Relaxed structures: CdZn4Se2Te3

Films of CdZn4Se2Te3 with (010) faces were cut to different thicknesses. Each has the bulk's composition, and bare surfaces. Indices refer to the conventional cell of the ordered crystal (Cm). The in-plane lattice was held at the bulk's, and all atoms relaxed.

The (010) surface of CdZn4Se2Te3 (Cm), 4.2 Å film, relaxed in HSE06:
20
Lattice="21.3672 0.0013 0 -0.019 6.0616 0 0 0 15.1165" pbc="T T F"
Te 17.157 1.341 5.974
Te 0.13 1.332 6.202
Te 8.479 1.345 6.385
Se 12.669 1.33 6.353
Se 4.284 1.111 6.546
Cd 14.89 0.175 7.066
Zn 19.276 0.268 7.054
Zn 2.191 0.158 7.291
Zn 10.695 0.292 7.28
Zn 6.358 0.23 7.43
Zn 17.033 3.262 7.686
Zn 12.865 3.19 7.825
Zn 0.002 3.322 7.837
Cd 4.197 3.205 8.051
Zn 8.583 3.298 8.062
Se 14.958 4.143 8.57
Te 19.153 4.376 8.731
Se 1.975 4.36 8.764
Te 10.804 4.364 8.914
Te 6.464 4.371 9.142

The (010) surface of CdZn4Se2Te3 (Cm), 4.2 Å film, relaxed in PBEsol:
20
Lattice="21.1043 -0.0001 0 -0.0192 5.986 0 0 0 15.1165" pbc="T T F"
Te 16.947 1.322 5.969
Te 0.136 1.317 6.202
Se 12.507 1.313 6.339
Te 8.371 1.33 6.393
Se 4.233 1.088 6.53
Cd 14.707 0.168 7.082
Zn 19.042 0.27 7.06
Zn 2.165 0.154 7.306
Zn 10.56 0.293 7.295
Zn 6.278 0.228 7.447
Zn 16.821 3.221 7.669
Zn 12.708 3.147 7.811
Zn -0.001 3.286 7.822
Cd 4.145 3.161 8.034
Zn 8.48 3.263 8.056
Se 14.776 4.081 8.586
Te 18.913 4.323 8.724
Se 1.945 4.306 8.777
Te 10.678 4.31 8.915
Te 6.385 4.315 9.147

The (010) surface of CdZn4Se2Te3 (Cm), 4.2 Å film, relaxed in r2SCAN:
20
Lattice="21.262 -0.0072 0 -0.0213 6.0361 0 0 0 15.1165" pbc="T T F"
Te 17.079 1.329 5.975
Te 0.133 1.33 6.213
Te 8.432 1.339 6.388
Se 12.599 1.32 6.354
Se 4.263 1.083 6.541
Cd 14.818 0.169 7.088
Zn 19.184 0.265 7.062
Zn 2.179 0.157 7.301
Zn 10.636 0.294 7.282
Zn 6.328 0.226 7.437
Zn 16.948 3.24 7.68
Zn 12.799 3.172 7.815
Zn -0.005 3.316 7.834
Cd 4.177 3.191 8.029
Zn 8.543 3.287 8.054
Se 14.884 4.097 8.576
Te 19.053 4.353 8.729
Se 1.957 4.342 8.762
Te 10.753 4.345 8.903
Te 6.438 4.351 9.141

The (010) surface of CdZn4Se2Te3 (Cm), 6.3 Å film, relaxed in HSE06:
30
Lattice="21.3672 0.0013 0 -0.019 6.0616 0 0 0 17.2322" pbc="T T F"
Se 4.228 1.311 6.343
Te 0.139 1.539 6.304
Te 8.507 1.564 6.261
Te 17.126 1.561 6.261
Se 12.719 1.503 6.461
Cd 14.865 0.102 6.891
Zn 6.332 0.295 6.882
Zn 10.682 0.321 6.924
Zn 19.305 0.318 6.906
Zn 2.227 0.15 6.977
Cd 4.176 2.711 8.616
Zn 12.842 2.705 8.616
Zn 8.565 2.82 8.616
Zn 17.021 2.82 8.616
Zn 0.078 2.879 8.616
Se 14.898 4.172 8.616
Se 2.084 4.413 8.616
Te 6.424 4.414 8.616
Te 10.725 4.391 8.616
Te 19.222 4.404 8.616
Cd 14.865 0.102 10.341
Zn 2.227 0.15 10.255
Zn 10.682 0.321 10.308
Zn 19.305 0.318 10.326
Zn 6.332 0.295 10.35
Se 12.719 1.503 10.771
Se 4.228 1.311 10.889
Te 0.139 1.539 10.928
Te 8.507 1.564 10.971
Te 17.126 1.561 10.971

The (010) surface of CdZn4Se2Te3 (Cm), 6.3 Å film, relaxed in PBEsol:
30
Lattice="21.1043 -0.0001 0 -0.0192 5.986 0 0 0 17.2322" pbc="T T F"
Se 4.176 1.293 6.34
Te 0.144 1.531 6.321
Te 8.398 1.552 6.277
Te 16.921 1.555 6.276
Se 12.554 1.499 6.467
Cd 14.681 0.115 6.947
Zn 6.253 0.298 6.933
Zn 2.202 0.158 7.029
Zn 10.544 0.327 6.976
Zn 19.072 0.33 6.958
Cd 4.122 2.639 8.616
Zn 12.682 2.648 8.616
Zn 0.069 2.827 8.616
Zn 8.465 2.763 8.616
Zn 16.817 2.765 8.616
Se 14.715 4.092 8.616
Se 2.055 4.335 8.616
Te 6.347 4.336 8.616
Te 10.597 4.318 8.616
Te 18.982 4.335 8.616
Zn 2.202 0.158 10.203
Cd 14.681 0.115 10.285
Zn 6.253 0.298 10.299
Zn 10.544 0.327 10.256
Zn 19.072 0.33 10.274
Se 12.554 1.499 10.766
Se 4.176 1.293 10.892
Te 0.144 1.531 10.911
Te 8.398 1.552 10.955
Te 16.921 1.555 10.956

The (010) surface of CdZn4Se2Te3 (Cm), 6.3 Å film, relaxed in r2SCAN:
30
Lattice="21.262 -0.0072 0 -0.0213 6.0361 0 0 0 17.2322" pbc="T T F"
Se 4.208 1.29 6.339
Te 0.143 1.537 6.313
Te 8.461 1.555 6.268
Te 17.051 1.551 6.266
Se 12.645 1.496 6.469
Cd 14.791 0.099 6.918
Zn 6.301 0.298 6.91
Zn 19.217 0.322 6.934
Zn 2.216 0.158 7.005
Zn 10.621 0.326 6.953
Cd 4.149 2.679 8.616
Zn 12.773 2.678 8.616
Zn 8.524 2.8 8.616
Zn 16.942 2.789 8.616
Zn 0.072 2.865 8.616
Se 14.825 4.121 8.616
Se 2.066 4.392 8.616
Te 6.393 4.387 8.616
Te 10.673 4.365 8.616
Te 19.124 4.378 8.616
Zn 2.216 0.158 10.228
Cd 14.791 0.099 10.314
Zn 6.301 0.298 10.322
Zn 10.621 0.326 10.279
Zn 19.217 0.322 10.298
Se 12.645 1.496 10.763
Se 4.208 1.29 10.893
Te 0.143 1.537 10.919
Te 8.461 1.555 10.964
Te 17.051 1.551 10.966

The (010) surface of CdZn4Se2Te3 (Cm), 8.5 Å film, relaxed in HSE06:
40
Lattice="21.3672 0.0013 0 -0.019 6.0616 0 0 0 19.348" pbc="T T F"
Te 17.127 1.56 6.095
Te 0.171 1.524 6.233
Te 8.492 1.559 6.253
Se 4.231 1.274 6.364
Se 12.704 1.53 6.421
Zn 19.302 0.396 6.909
Cd 14.872 0.198 6.953
Zn 6.338 0.328 7.028
Zn 10.68 0.383 7.015
Zn 2.221 0.178 7.112
Zn 17.021 2.947 8.332
Zn 0.068 2.975 8.431
Cd 4.173 2.788 8.508
Zn 12.847 2.82 8.479
Zn 8.569 2.924 8.505
Se 14.902 4.24 8.603
Te 19.216 4.47 8.587
Se 2.072 4.451 8.735
Te 10.737 4.462 8.691
Te 6.42 4.469 8.77
Se 12.765 1.421 10.613
Te 17.113 1.439 10.578
Se 4.228 1.209 10.745
Te 0.063 1.431 10.657
Te 8.542 1.439 10.761
Cd 14.847 5.819 10.84
Zn 19.243 5.955 10.843
Zn 2.154 5.85 10.869
Zn 10.742 6.006 10.916
Zn 6.328 5.977 11.016
Zn 12.895 3.209 12.235
Zn 17.012 3.359 12.32
Zn 21.354 3.414 12.333
Cd 4.179 3.228 12.395
Zn 8.609 3.426 12.439
Se 2.011 4.56 12.927
Se 14.905 4.305 12.984
Te 10.845 4.555 13.114
Te 19.167 4.59 13.095
Te 6.434 4.59 13.252

The (010) surface of CdZn4Se2Te3 (Cm), 8.5 Å film, relaxed in PBEsol:
40
Lattice="21.1043 -0.0001 0 -0.0192 5.986 0 0 0 19.348" pbc="T T F"
Te 16.919 1.548 6.124
Te 0.174 1.514 6.263
Te 8.386 1.55 6.28
Se 4.177 1.257 6.368
Se 12.542 1.524 6.437
Cd 14.689 0.212 7.029
Zn 19.067 0.406 6.967
Zn 6.258 0.338 7.081
Zn 10.545 0.392 7.071
Zn 2.197 0.189 7.168
Zn 16.817 2.895 8.351
Cd 4.12 2.733 8.517
Zn 12.685 2.768 8.496
Zn 0.059 2.929 8.45
Zn 8.469 2.878 8.521
Se 14.719 4.164 8.626
Te 18.977 4.408 8.607
Te 10.609 4.399 8.709
Se 2.042 4.385 8.752
Te 6.345 4.405 8.784
Te 0.066 1.406 10.639
Se 12.603 1.392 10.595
Te 16.906 1.412 10.563
Se 4.177 1.171 10.722
Te 8.434 1.415 10.741
Cd 14.663 5.726 10.831
Zn 19.011 5.871 10.827
Zn 2.123 5.761 10.851
Zn 10.601 5.922 10.898
Zn 6.256 5.888 10.997
Zn 12.739 3.182 12.18
Cd 4.127 3.205 12.319
Zn 16.801 3.331 12.267
Zn 21.087 3.385 12.277
Zn 8.505 3.399 12.381
Se 1.98 4.517 12.91
Se 14.72 4.25 12.98
Te 10.717 4.507 13.084
Te 18.929 4.543 13.068
Te 6.357 4.541 13.224

The (010) surface of CdZn4Se2Te3 (Cm), 8.5 Å film, relaxed in r2SCAN:
40
Lattice="21.262 -0.0072 0 -0.0213 6.0361 0 0 0 19.348" pbc="T T F"
Te 17.052 1.554 6.106
Te 0.176 1.523 6.251
Te 8.446 1.554 6.268
Se 4.211 1.249 6.363
Se 12.632 1.527 6.435
Zn 19.211 0.401 6.936
Cd 14.801 0.203 6.991
Zn 10.621 0.392 7.042
Zn 2.21 0.183 7.138
Zn 6.307 0.331 7.054
Zn 16.942 2.918 8.343
Zn 0.061 2.958 8.446
Cd 4.145 2.759 8.51
Zn 12.778 2.796 8.489
Zn 8.529 2.903 8.516
Se 14.828 4.196 8.609
Te 19.12 4.445 8.588
Se 2.053 4.431 8.74
Te 10.685 4.44 8.69
Te 6.39 4.444 8.772
Se 12.695 1.41 10.607
Te 17.032 1.422 10.576
Se 4.208 1.181 10.739
Te 0.065 1.426 10.658
Te 8.499 1.431 10.76
Cd 14.765 5.773 10.838
Zn 19.15 5.918 10.832
Zn 2.136 5.818 10.859
Zn 10.682 5.973 10.902
Zn 6.3 5.94 11.005
Zn 12.831 3.198 12.209
Zn 16.927 3.346 12.293
Zn 21.242 3.406 12.306
Cd 4.159 3.225 12.357
Zn 8.57 3.422 12.412
Se 1.99 4.548 12.913
Se 14.831 4.263 12.985
Te 10.796 4.537 13.097
Te 19.067 4.568 13.08
Te 6.41 4.576 13.242
